Relaxed structures: HfTiPt2Se8

One point defect at a time was put into HfTiPt2Se8: Ti-on-Pt antisite (site 1 of 2); Hf-on-Pt antisite (site 2 of 2). The perfect cell has 36 atoms. Its lattice was held, and the atoms relaxed.

HfTiPt2Se8 (C2), relaxed in r2SCAN+D3(BJ):
{"group": "C2", "cell": {"a": 12.276, "b": 7.085, "c": 6.348, "beta": 92.1}, "sites": [["Hf", "2a", 0, 0.9826, 0], ["Pt", "2a", 0, 0.512, 0], ["Pt", "2b", 0, 0.2346, 0.5], ["Se", "4c", 0.1087, 0.4941, 0.3427], ["Se", "4c", 0.117, 0.264, 0.8361], ["Se", "4c", 0.1288, 0.7442, 0.8256], ["Se", "4c", 0.1323, 0.9937, 0.3422], ["Ti", "2b", 0, 0.7787, 0.5]]}

A neutral Ti-on-Pt antisite (site 1 of 2) in HfTiPt2Se8 (C2), 36-atom cell, relaxed in r2SCAN+D3(BJ):
36
Lattice="6.0147 -3.5427 6.2397 -0.1223 7.0855 6.3463 -6.2593 -3.5427 6.453" pbc="T T T"
Pt -0.026 1.681 3.184
Ti -0.015 -1.626 3.366
Se -1.681 -0.013 4.225
Se 1.451 1.929 5.25
Se 1.443 -1.759 5.333
Hf -0.104 0.154 6.353
Pt -0.114 3.602 6.366
Hf -0.088 6.902 6.448
Ti -0.175 -3.581 6.467
Se 4.573 -1.704 7.334
Se -1.691 -1.76 7.39
Se -1.677 1.918 7.463
Se -1.708 5.244 7.504
Se 1.293 -3.6 8.471
Se 1.463 -0.007 8.501
Se 1.16 3.496 8.536
Se -4.655 -3.608 8.64
Se -4.97 -0.029 8.568
Ti -0.207 -1.591 9.415
Pt -0.204 1.651 9.531
Se 4.627 -0.026 10.442
Se 4.351 3.559 10.445
Se -1.537 -3.588 10.502
Se -1.845 -0.084 10.498
Se -1.586 3.481 10.559
Se 1.299 -1.84 11.518
Se 1.171 -5.253 11.559
Se 1.268 1.823 11.608
Se -4.796 1.699 11.657
Hf -0.26 -0.087 12.625
Pt -0.255 -3.496 12.663
Se -1.855 1.782 13.726
Se -1.819 -1.83 13.795
Se 1.325 -0.041 14.798
Ti -0.321 -1.53 15.83
Pt -0.316 1.675 15.788

A neutral Ti-on-Pt antisite (site 1 of 2) in HfTiPt2Se8 (C2), 36-atom cell, relaxed in rVV10 (doubtful: it relaxed to a cell whose proportions differ from the given one's by over 8%):
36
Lattice="5.975 -3.6008 6.352 -0.1301 7.2015 6.4689 -6.2353 -3.6008 6.5858" pbc="T T T"
Pt -0.026 1.701 3.252
Ti 0.006 -1.645 3.468
Se -1.711 -0.037 4.324
Se 1.475 -1.784 5.444
Se 1.478 1.958 5.369
Hf -0.105 0.154 6.473
Pt -0.123 3.681 6.491
Ti -0.206 -3.684 6.627
Hf -0.093 6.985 6.589
Se -1.729 -1.794 7.531
Se 4.514 -1.742 7.457
Se -1.715 1.941 7.592
Se -1.758 5.345 7.663
Se 1.316 -3.638 8.62
Se 1.488 -0.024 8.654
Se 1.174 3.568 8.712
Se -4.597 -3.683 8.811
Se -4.926 -0.012 8.75
Ti -0.233 -1.595 9.57
Pt -0.214 1.667 9.715
Se 4.556 -0.009 10.627
Se 4.277 3.616 10.646
Se -1.571 -3.625 10.695
Se -1.892 -0.101 10.702
Se -1.611 3.551 10.773
Se 1.319 -1.859 11.714
Se 1.169 -5.35 11.786
Se -4.748 1.746 11.873
Se 1.277 1.852 11.852
Pt -0.27 -3.537 12.906
Hf -0.268 -0.119 12.852
Se -1.919 1.792 13.967
Se -1.871 -1.841 14.068
Se 1.331 -0.055 15.071
Ti -0.351 -1.528 16.131
Pt -0.339 1.706 16.077

A neutral Hf-on-Pt antisite (site 2 of 2) in HfTiPt2Se8 (C2), 36-atom cell, relaxed in r2SCAN+D3(BJ):
36
Lattice="6.0147 -3.5427 6.2397 -0.1223 7.0855 6.3463 -6.2593 -3.5427 6.453" pbc="T T T"
Ti -0.062 -1.567 3.175
Pt -0.067 1.624 3.169
Se -1.705 -0.063 4.221
Se 1.481 -1.826 5.211
Se 1.337 1.867 5.268
Pt -0.134 3.619 6.326
Hf -0.11 6.956 6.347
Pt -0.095 -3.468 6.351
Hf -0.11 -0.112 6.36
Se 4.548 -1.7 7.305
Se -1.583 1.873 7.401
Se -1.696 -1.815 7.487
Se -1.724 5.264 7.482
Se 1.401 -3.443 8.422
Se 1.444 -0.019 8.512
Se 1.177 3.519 8.469
Se -4.666 -3.612 8.603
Se -4.966 -0.091 8.586
Hf -0.173 -5.167 9.508
Ti -0.174 -1.588 9.523
Pt -0.181 1.692 9.504
Se 4.555 -0.102 10.427
Se 4.344 3.469 10.438
Se -1.79 -0.023 10.515
Se -1.743 -3.443 10.619
Se -1.534 3.508 10.565
Se 1.351 -1.822 11.581
Se 1.198 1.851 11.615
Se 1.295 -5.24 11.726
Se -4.776 1.705 11.651
Pt -0.264 -3.482 12.696
Hf -0.261 -0.151 12.714
Se -1.779 1.853 13.66
Se -1.863 -1.853 13.82
Se 1.287 -0.082 14.85
Ti -0.321 -1.672 15.904

A neutral Hf-on-Pt antisite (site 2 of 2) in HfTiPt2Se8 (C2), 36-atom cell, relaxed in rVV10 (doubtful: it relaxed to a cell whose proportions differ from the given one's by over 8%):
36
Lattice="5.975 -3.6008 6.352 -0.1301 7.2015 6.4689 -6.2353 -3.6008 6.5858" pbc="T T T"
Ti -0.072 -1.574 3.233
Pt -0.078 1.635 3.211
Se -1.738 -0.087 4.312
Se 1.512 -1.853 5.289
Se 1.34 1.884 5.367
Pt -0.143 3.7 6.423
Pt -0.103 -3.52 6.473
Hf -0.11 -0.159 6.494
Hf -0.129 7.076 6.481
Se 4.465 -1.728 7.408
Se -1.603 1.893 7.503
Se -1.771 5.368 7.632
Se -1.737 -1.833 7.653
Se 1.425 -3.493 8.592
Se 1.189 3.591 8.618
Se 1.465 -0.041 8.669
Se -4.612 -3.69 8.757
Se -4.929 -0.075 8.762
Hf -0.171 -5.232 9.688
Ti -0.196 -1.581 9.735
Pt -0.192 1.712 9.668
Se 4.467 -0.101 10.592
Se 4.271 3.521 10.633
Se -1.82 -0.022 10.746
Se -1.788 -3.492 10.803
Se -1.572 3.573 10.755
Se 1.383 -1.837 11.794
Se 1.185 1.856 11.844
Se 1.299 -5.334 11.948
Se -4.708 1.773 11.88
Pt -0.284 -3.521 12.931
Hf -0.256 -0.206 13.015
Se -1.802 1.858 13.931
Se -1.921 -1.874 14.105
Se 1.303 -0.091 15.156
Ti -0.335 -1.698 16.282
